Relaxed structures: Sr2ZrSnO6

One point defect at a time was put into Sr2ZrSnO6: Zr vacancy; Sr-on-Zr antisite. The perfect cell has 40 atoms. Its lattice was held, and the atoms relaxed.

A neutral Zr vacancy in Sr2ZrSnO6 (I4/m), 40-atom cell, spin-polarized, relaxed in PBE (VASP):
{"group": "I4/m", "cell": {"a": 8.189, "c": 16.678}, "sites": [["O", "4e", 0, 0, 0.1332], ["O", "4e", 0, 0, 0.3773], ["O", "8g", 0, 0.5, 0.1252], ["O", "8h", 0.0616, 0.2512, 0.5], ["O", "8h", 0.068, 0.2621, 0], ["O", "16i", 0.0534, 0.7499, 0.2529], ["Sn", "4c", 0, 0.5, 0], ["Sn", "4e", 0, 0, 0.256], ["Sr", "16i", 0.2326, 0.7614, 0.1234], ["Zr", "2b", 0, 0, 0.5], ["Zr", "4d", 0, 0.5, 0.25]]}

A neutral Sr-on-Zr antisite in Sr2ZrSnO6 (I4/m), 40-atom cell, spin-polarized, relaxed in PBE (VASP):
{"group": "I4/m", "cell": {"a": 8.189, "c": 16.678}, "sites": [["O", "4e", 0, 0, 0.1363], ["O", "4e", 0, 0, 0.377], ["O", "8g", 0, 0.5, 0.1252], ["O", "8h", 0.066, 0.2499, 0.5], ["O", "8h", 0.0861, 0.2708, 0], ["O", "16i", 0.051, 0.7494, 0.2552], ["Sn", "4c", 0, 0.5, 0], ["Sn", "4e", 0, 0, 0.2548], ["Sr", "2a", 0, 0, 0], ["Sr", "16i", 0.2456, 0.7494, 0.129], ["Zr", "2b", 0, 0, 0.5], ["Zr", "4d", 0, 0.5, 0.25]]}
